Relaxed structures: La6CoSn2

In La6CoSn2, a fraction x of the La atoms was replaced by Ce. Every composition used one cell of 9 atoms with 6 of these sites, and the atoms and the lattice relaxed.

La6CoSn2 (P-62m), relaxed in PBEsol:
{"group": "P-62m", "cell": {"a": 8.367, "c": 4.308}, "sites": [["Co", "1a", 0, 0, 0], ["La", "3f", 0, 0.4145, 0], ["La", "3g", 0, 0.7745, 0.5], ["Sn", "2d", "1/3", "2/3", 0.5]]}
